Relaxed structures: MgRh2O4

In MgRh2O4, one Rh atom in 8 was replaced by Cr, Ru or Ir. All runs used one cell of 28 atoms, in which the atoms and the lattice relaxed.

MgRh2O4 (I41/amd), relaxed in r2SCAN (VASP):
{"group": "I4_1/amd", "origin": 2, "cell": {"a": 6.046, "c": 8.554}, "sites": [["Mg", "4a", 0, 0.25, 0.875], ["O", "16h", 0, 0.0195, 0.2599], ["Rh", "8d", 0, 0, 0.5]]}

MgRh2O4 (started in I41/amd), relaxed in PBEsol (VASP):
{"group": "Fd-3m", "origin": 2, "cell": {"a": 8.524}, "sites": [["Mg", "8a", 0.125, 0.125, 0.125], ["O", "32e", 0.0109, 0.0109, 0.7391], ["Rh", "16d", 0, 0, 0.5]]}

MgRh2O4 (I41/amd), relaxed in vdW-DF-cx (SIESTA):
{"group": "I4_1/amd", "origin": 2, "cell": {"a": 6.076, "c": 8.59}, "sites": [["Mg", "4a", 0, 0.25, 0.875], ["O", "16h", 0, 0.0226, 0.2613], ["Rh", "8d", 0, 0, 0.5]]}

Cr substituting for Rh in MgRh2O4 (I41/amd), 1 in 8, spin-polarized, relaxed in r2SCAN (VASP):
{"group": "P2/m", "cell": {"a": 5.999, "b": 6.056, "c": 8.523, "beta": 90.76}, "sites": [["Cr", "1b", 0, 0.5, 0], ["Mg", "2m", 0.2547, 0, 0.8766], ["Mg", "2n", 0.2507, 0.5, 0.6246], ["O", "2m", 0.0157, 0, 0.2595], ["O", "2m", 0.4766, 0, 0.2588], ["O", "2n", 0.0118, 0.5, 0.2355], ["O", "2n", 0.4759, 0.5, 0.2395], ["O", "4o", 0.2437, 0.2723, 0.0063], ["O", "4o", 0.2496, 0.2316, 0.4887], ["Rh", "1c", 0, 0, 0.5], ["Rh", "1e", 0.5, 0.5, 0], ["Rh", "1g", 0.5, 0, 0.5], ["Rh", "4o", 0.2448, 0.2505, 0.2477]]}

Cr substituting for Rh in MgRh2O4 (I41/amd), 1 in 8, spin-polarized, relaxed in PBEsol (VASP):
{"group": "P2/m", "cell": {"a": 5.969, "b": 6.044, "c": 8.493, "beta": 91.05}, "sites": [["Cr", "1b", 0, 0.5, 0], ["Mg", "2m", 0.256, 0, 0.8766], ["Mg", "2n", 0.2511, 0.5, 0.6241], ["O", "2m", 0.0172, 0, 0.2606], ["O", "2m", 0.4735, 0, 0.2598], ["O", "2n", 0.0125, 0.5, 0.235], ["O", "2n", 0.4726, 0.5, 0.2383], ["O", "4o", 0.244, 0.2739, 0.0066], ["O", "4o", 0.2495, 0.2296, 0.4872], ["Rh", "1c", 0, 0, 0.5], ["Rh", "1e", 0.5, 0.5, 0], ["Rh", "1g", 0.5, 0, 0.5], ["Rh", "4o", 0.2438, 0.2506, 0.2472]]}

Ru substituting for Rh in MgRh2O4 (I41/amd), 1 in 8, spin-polarized, relaxed in r2SCAN (VASP):
{"group": "P2/m", "cell": {"a": 6.069, "b": 6.059, "c": 8.517, "beta": 90.52}, "sites": [["Mg", "2m", 0.2537, 0, 0.875], ["Mg", "2n", 0.2511, 0.5, 0.6242], ["O", "2m", 0.0186, 0, 0.2588], ["O", "2m", 0.477, 0, 0.2591], ["O", "2n", 0.017, 0.5, 0.2417], ["O", "2n", 0.4776, 0.5, 0.2413], ["O", "4o", 0.2497, 0.2294, 0.4905], ["O", "4o", 0.2531, 0.2692, 0.0079], ["Rh", "1c", 0, 0, 0.5], ["Rh", "1e", 0.5, 0.5, 0], ["Rh", "1g", 0.5, 0, 0.5], ["Rh", "4o", 0.2484, 0.2499, 0.2493], ["Ru", "1b", 0, 0.5, 0]]}

Ru substituting for Rh in MgRh2O4 (I41/amd), 1 in 8, spin-polarized, relaxed in PBEsol (VASP):
{"group": "P2/m", "cell": {"a": 6.049, "b": 6.041, "c": 8.481, "beta": 90.81}, "sites": [["Mg", "2m", 0.2545, 0, 0.8747], ["Mg", "2n", 0.2514, 0.5, 0.6239], ["O", "2m", 0.02, 0, 0.2599], ["O", "2m", 0.474, 0, 0.2596], ["O", "2n", 0.0184, 0.5, 0.2413], ["O", "2n", 0.4745, 0.5, 0.2405], ["O", "4o", 0.2496, 0.2271, 0.4891], ["O", "4o", 0.2526, 0.2719, 0.0081], ["Rh", "1c", 0, 0, 0.5], ["Rh", "1e", 0.5, 0.5, 0], ["Rh", "1g", 0.5, 0, 0.5], ["Rh", "4o", 0.2473, 0.2501, 0.2489], ["Ru", "1b", 0, 0.5, 0]]}

Ir substituting for Rh in MgRh2O4 (I41/amd), 1 in 8, relaxed in r2SCAN (VASP):
{"group": "P2/m", "cell": {"a": 6.074, "b": 6.042, "c": 8.57, "beta": 90.45}, "sites": [["Ir", "1f", 0, 0.5, 0.5], ["Mg", "2m", 0.2482, 0, 0.6253], ["Mg", "2n", 0.2492, 0.5, 0.8748], ["O", "2m", 0.021, 0, 0.2401], ["O", "2m", 0.4824, 0, 0.2396], ["O", "2n", 0.0233, 0.5, 0.2582], ["O", "2n", 0.483, 0.5, 0.2593], ["O", "4o", 0.2502, 0.2298, 0.009], ["O", "4o", 0.2521, 0.2686, 0.4884], ["Rh", "1a", 0, 0, 0], ["Rh", "1d", 0.5, 0, 0], ["Rh", "1h", 0.5, 0.5, 0.5], ["Rh", "4o", 0.2527, 0.2496, 0.2487]]}

Ir substituting for Rh in MgRh2O4 (I41/amd), 1 in 8, relaxed in PBEsol (VASP):
{"group": "P2/m", "cell": {"a": 6.057, "b": 6.021, "c": 8.542, "beta": 90.51}, "sites": [["Ir", "1f", 0, 0.5, 0.5], ["Mg", "2m", 0.248, 0, 0.6254], ["Mg", "2n", 0.2492, 0.5, 0.8748], ["O", "2m", 0.0232, 0, 0.239], ["O", "2m", 0.4803, 0, 0.2385], ["O", "2n", 0.0255, 0.5, 0.2594], ["O", "2n", 0.481, 0.5, 0.2602], ["O", "4o", 0.2502, 0.2276, 0.0099], ["O", "4o", 0.252, 0.2708, 0.4872], ["Rh", "1a", 0, 0, 0], ["Rh", "1d", 0.5, 0, 0], ["Rh", "1h", 0.5, 0.5, 0.5], ["Rh", "4o", 0.2527, 0.2496, 0.2486]]}

Ir substituting for Rh in MgRh2O4 (I41/amd), 1 in 8, relaxed in vdW-DF-cx (SIESTA):
{"group": "P2/m", "cell": {"a": 6.102, "b": 6.067, "c": 8.604, "beta": 90.48}, "sites": [["Ir", "1f", 0, 0.5, 0.5], ["Mg", "2m", 0.2479, 0, 0.6253], ["Mg", "2n", 0.2494, 0.5, 0.8745], ["O", "2m", 0.0236, 0, 0.2386], ["O", "2m", 0.4792, 0, 0.2383], ["O", "2n", 0.0258, 0.5, 0.2606], ["O", "2n", 0.4798, 0.5, 0.2607], ["O", "4o", 0.2501, 0.2268, 0.0104], ["O", "4o", 0.2512, 0.2723, 0.4871], ["Rh", "1a", 0, 0, 0], ["Rh", "1d", 0.5, 0, 0], ["Rh", "1h", 0.5, 0.5, 0.5], ["Rh", "4o", 0.2523, 0.2497, 0.2488]]}
